Relaxed structures: WSi2C3

In WSi2C3, one C atom in 12 (next to 4 Si) was replaced by B, N or P. All runs used one cell of 24 atoms, in which the atoms and the lattice relaxed.

WSi2C3 (P3m1), relaxed in r2SCAN (VASP):
{"group": "P3m1", "cell": {"a": 3.096, "c": 8.096}, "sites": [["C", "1a", 0, 0, 0.0216], ["C", "1b", "1/3", "2/3", 0.3317], ["C", "1c", "2/3", "1/3", 0.641], ["Si", "1b", "1/3", "2/3", 0.0931], ["Si", "1c", "2/3", "1/3", 0.4042], ["W", "1a", 0, 0, 0.7584]]}

WSi2C3 (P3m1), relaxed in PBEsol (Quantum ESPRESSO):
{"group": "P3m1", "cell": {"a": 3.086, "c": 8.085}, "sites": [["C", "1a", 0, 0, 0.9797], ["C", "1b", "1/3", "2/3", 0.6685], ["C", "1c", "2/3", "1/3", 0.3588], ["Si", "1b", "1/3", "2/3", 0.9069], ["Si", "1c", "2/3", "1/3", 0.5956], ["W", "1a", 0, 0, 0.2406]]}

B substituting for C (next to 4 Si) in WSi2C3 (P3m1), 1 in 12, relaxed in r2SCAN (VASP):
{"group": "P3m1", "cell": {"a": 6.257, "c": 8.081}, "sites": [["B", "1a", 0, 0, 0.6673], ["C", "1b", "1/3", "2/3", 0.9786], ["C", "1c", "2/3", "1/3", 0.3599], ["C", "3d", 0.0009, 0.5004, 0.6671], ["C", "3d", 0.1674, 0.3349, 0.3532], ["C", "3d", 0.3366, 0.1683, 0.9832], ["Si", "1a", 0, 0, 0.9108], ["Si", "1c", "2/3", "1/3", 0.5978], ["Si", "3d", 0.1683, 0.3366, 0.5965], ["Si", "3d", 0.5, 0.0001, 0.9054], ["W", "1b", "1/3", "2/3", 0.2411], ["W", "3d", 0.3365, 0.1682, 0.2427]]}

B substituting for C (next to 4 Si) in WSi2C3 (P3m1), 1 in 12, relaxed in PBEsol (Quantum ESPRESSO):
{"group": "P3m1", "cell": {"a": 6.236, "c": 8.071}, "sites": [["B", "1a", 0, 0, 0.6679], ["C", "1b", "1/3", "2/3", 0.9796], ["C", "1c", "2/3", "1/3", 0.3597], ["C", "3d", 0.0008, 0.5004, 0.6671], ["C", "3d", 0.1672, 0.3344, 0.3534], ["C", "3d", 0.3369, 0.1684, 0.9839], ["Si", "1a", 0, 0, 0.912], ["Si", "1c", "2/3", "1/3", 0.5977], ["Si", "3d", 0.0001, 0.5, 0.9052], ["Si", "3d", 0.1685, 0.3369, 0.5961], ["W", "1b", "1/3", "2/3", 0.2404], ["W", "3d", 0.3364, 0.1682, 0.2418]]}

N substituting for C (next to 4 Si) in WSi2C3 (P3m1), 1 in 12, relaxed in r2SCAN (VASP):
{"group": "P3m1", "cell": {"a": 6.142, "c": 8.137}, "sites": [["C", "1b", "1/3", "2/3", 0.9768], ["C", "1c", "2/3", "1/3", 0.3605], ["C", "3d", 0.1672, 0.3343, 0.3643], ["C", "3d", 0.3347, 0.1673, 0.9749], ["C", "3d", 0.5006, 0.0012, 0.6691], ["N", "1a", 0, 0, 0.6676], ["Si", "1a", 0, 0, 0.9176], ["Si", "1c", "2/3", "1/3", 0.5926], ["Si", "3d", 0.0008, 0.5004, 0.9066], ["Si", "3d", 0.168, 0.336, 0.5932], ["W", "1b", "1/3", "2/3", 0.2404], ["W", "3d", 0.3301, 0.1651, 0.24]]}

N substituting for C (next to 4 Si) in WSi2C3 (P3m1), 1 in 12, relaxed in PBEsol (Quantum ESPRESSO):
{"group": "P3m1", "cell": {"a": 6.124, "c": 8.126}, "sites": [["C", "1b", "1/3", "2/3", 0.9785], ["C", "1c", "2/3", "1/3", 0.3601], ["C", "3d", 0.167, 0.3341, 0.3638], ["C", "3d", 0.3344, 0.1672, 0.9764], ["C", "3d", 0.5006, 0.0012, 0.6696], ["N", "1a", 0, 0, 0.6687], ["Si", "1a", 0, 0, 0.9155], ["Si", "1c", "2/3", "1/3", 0.5923], ["Si", "3d", 0.0007, 0.5004, 0.9068], ["Si", "3d", 0.168, 0.336, 0.593], ["W", "1b", "1/3", "2/3", 0.2394], ["W", "3d", 0.3303, 0.1652, 0.2388]]}

P substituting for C (next to 4 Si) in WSi2C3 (P3m1), 1 in 12, relaxed in r2SCAN (VASP):
{"group": "P3m1", "cell": {"a": 6.273, "c": 8.225}, "sites": [["C", "1b", "1/3", "2/3", 0.9732], ["C", "1c", "2/3", "1/3", 0.3502], ["C", "3d", 0.1737, 0.3475, 0.3591], ["C", "3d", 0.3465, 0.1732, 0.9819], ["C", "3d", 0.5014, 0.0028, 0.6659], ["P", "1a", 0, 0, 0.6852], ["Si", "1a", 0, 0, 0.9683], ["Si", "1c", "2/3", "1/3", 0.5821], ["Si", "3d", 0.0007, 0.5004, 0.9034], ["Si", "3d", 0.1821, 0.3642, 0.585], ["W", "1b", "1/3", "2/3", 0.235], ["W", "3d", 0.3147, 0.1574, 0.2401]]}

P substituting for C (next to 4 Si) in WSi2C3 (P3m1), 1 in 12, relaxed in PBEsol (Quantum ESPRESSO):
{"group": "P3m1", "cell": {"a": 6.247, "c": 8.22}, "sites": [["C", "1b", "1/3", "2/3", 0.9738], ["C", "1c", "2/3", "1/3", 0.3505], ["C", "3d", 0.1733, 0.3465, 0.3584], ["C", "3d", 0.3472, 0.1736, 0.9828], ["C", "3d", 0.5017, 0.0034, 0.666], ["P", "1a", 0, 0, 0.6885], ["Si", "1a", 0, 0, 0.9711], ["Si", "1c", "2/3", "1/3", 0.5827], ["Si", "3d", 0.0011, 0.5005, 0.9027], ["Si", "3d", 0.182, 0.364, 0.5842], ["W", "1b", "1/3", "2/3", 0.2335], ["W", "3d", 0.3169, 0.1584, 0.2392]]}
